Relaxed structures: Sr2N2H

In Sr2N2H, a fraction x of the Sr atoms was replaced by Ca. Every composition used one cell of 10 atoms with 4 of these sites, and the atoms and the lattice relaxed.

Sr2N2H (C2/c), relaxed in BEEF-vdW (VASP):
{"group": "C2/c", "cell": {"a": 13.514, "b": 4.332, "c": 6.677, "beta": 107.03}, "sites": [["H", "4e", 0, 0.0918, 0.75], ["N", "8f", 0.2222, 0.3669, 0.5164], ["Sr", "8f", 0.1379, 0.1855, 0.1146]]}

Sr2N2H (C2/c), relaxed in HSE06 (our DFT code):
{"group": "C2/c", "cell": {"a": 13.496, "b": 4.215, "c": 6.567, "beta": 106.73}, "sites": [["H", "4e", 0, 0.1254, 0.25], ["N", "8f", 0.221, 0.362, 0.0192], ["Sr", "8f", 0.1379, 0.192, 0.6262]]}

Sr3CaN4H2 (P1), relaxed in PBEsol (our DFT code):
10
Lattice="-6.8873 0.2702 -0.159 -5.6239 -3.7065 -0.1511 1.6194 0.4309 6.1877" pbc="T T T"
N -8.779 -2.924 -0.094
Ca -8.289 -0.83 0.538
H -5.37 -3.312 1.362
Sr -4.335 0.146 2.254
N -8.35 -1.688 2.926
N -2.527 -1.253 2.873
Sr -6.531 -3.079 3.608
H -5.589 0.052 4.542
Sr -2.696 -2.157 5.373
N -1.995 0.017 6.006

Sr3CaN4H2 (P1), relaxed in BEEF-vdW (VASP):
10
Lattice="-7.0202 0.2757 -0.1904 -5.7335 -3.8113 -0.1849 1.6761 0.4553 6.3289" pbc="T T T"
N -8.951 -3.013 -0.141
Ca -8.452 -0.879 0.512
H -5.456 -3.453 1.359
Sr -4.392 0.153 2.291
N -2.56 -1.295 2.92
N -8.504 -1.738 2.955
Sr -6.658 -3.174 3.645
H -5.682 0.142 4.617
Sr -2.726 -2.185 5.482
N -2.007 0.039 6.129

Sr3CaN4H2 (P1), relaxed in HSE06 (our DFT code):
10
Lattice="-7.011 0.2357 -0.1684 -5.7451 -3.7438 -0.1558 1.6584 0.4355 6.2268" pbc="T T T"
N -8.943 -2.999 -0.084
Ca -8.425 -0.907 0.599
H -5.493 -3.289 1.366
Sr -4.403 0.087 2.204
N -8.493 -1.708 2.947
N -2.58 -1.302 2.875
Sr -6.668 -3.087 3.687
H -5.668 -0.024 4.561
Sr -2.762 -2.152 5.34
N -2.055 0.017 6.019

SrCaN2H (P-1), relaxed in PBEsol (our DFT code):
{"group": "P-1", "cell": {"a": 4.103, "b": 6.309, "c": 6.486, "alpha": 104.85, "beta": 103.13, "gamma": 91.82}, "sites": [["Ca", "2i", 0.0065, 0.8786, 0.711], ["H", "2i", 0.112, 0.2359, 0.9896], ["N", "2i", 0.1405, 0.4841, 0.5602], ["N", "2i", 0.3986, 0.9789, 0.5587], ["Sr", "2i", 0.3449, 0.6211, 0.2575]]}

SrCaN2H (P-1), relaxed in BEEF-vdW (VASP):
{"group": "P-1", "cell": {"a": 4.224, "b": 6.456, "c": 6.656, "alpha": 105.64, "beta": 104.03, "gamma": 91.46}, "sites": [["Ca", "2i", 0.0167, 0.8813, 0.7104], ["H", "2i", 0.0904, 0.2348, 0.9941], ["N", "2i", 0.1402, 0.4836, 0.559], ["N", "2i", 0.4005, 0.9805, 0.558], ["Sr", "2i", 0.341, 0.6179, 0.2614]]}

SrCaN2H (P-1), relaxed in HSE06 (our DFT code):
{"group": "P-1", "cell": {"a": 4.122, "b": 6.353, "c": 6.621, "alpha": 105.41, "beta": 103.19, "gamma": 91.84}, "sites": [["Ca", "2i", 0.0165, 0.8691, 0.7094], ["H", "2i", 0.1145, 0.2353, 0.9903], ["N", "2i", 0.1356, 0.4832, 0.5623], ["N", "2i", 0.4045, 0.9757, 0.559], ["Sr", "2i", 0.3526, 0.6285, 0.2598]]}

SrCa3N4H2 (P1), relaxed in PBEsol (our DFT code):
10
Lattice="-6.6418 0.3103 -0.1855 -5.3959 -3.5908 -0.1841 1.5871 0.4302 5.9741" pbc="T T T"
N -8.498 -2.822 -0.124
Ca -7.972 -0.746 0.461
H -5.013 -3.256 1.239
Ca -4.138 0.208 2.155
N -8.094 -1.599 2.805
N -2.523 -1.207 2.783
Sr -6.237 -2.942 3.41
H -5.279 0.197 4.316
Ca -2.524 -2.082 5.173
N -1.976 -0.002 5.805

SrCa3N4H2 (P1), relaxed in BEEF-vdW (VASP):
10
Lattice="-6.7639 0.3327 -0.2065 -5.4864 -3.6628 -0.2049 1.6304 0.4414 6.1068" pbc="T T T"
N -8.645 -2.878 -0.15
Ca -8.119 -0.763 0.453
H -5.094 -3.341 1.251
Ca -4.193 0.216 2.184
N -8.236 -1.611 2.846
N -2.555 -1.23 2.833
Sr -6.341 -2.987 3.466
H -5.381 0.257 4.395
Ca -2.545 -2.112 5.275
N -1.991 0.005 5.925

SrCa3N4H2 (P1), relaxed in HSE06 (our DFT code):
10
Lattice="-6.7586 0.2837 -0.2022 -5.5068 -3.6258 -0.199 1.6312 0.4399 6.0118" pbc="T T T"
N -8.649 -2.883 -0.129
Ca -8.104 -0.806 0.504
H -5.125 -3.246 1.23
Ca -4.201 0.153 2.104
N -8.218 -1.614 2.813
N -2.56 -1.25 2.786
Sr -6.357 -2.949 3.47
H -5.358 0.145 4.324
Ca -2.578 -2.07 5.135
N -2.021 0.008 5.816

Ca2N2H (C2/c), relaxed in BEEF-vdW (VASP):
{"group": "C2/c", "cell": {"a": 12.453, "b": 4.152, "c": 6.224, "beta": 107.75}, "sites": [["Ca", "8f", 0.1384, 0.1827, 0.1132], ["H", "4e", 0, 0.0708, 0.75], ["N", "8f", 0.2193, 0.3726, 0.5159]]}
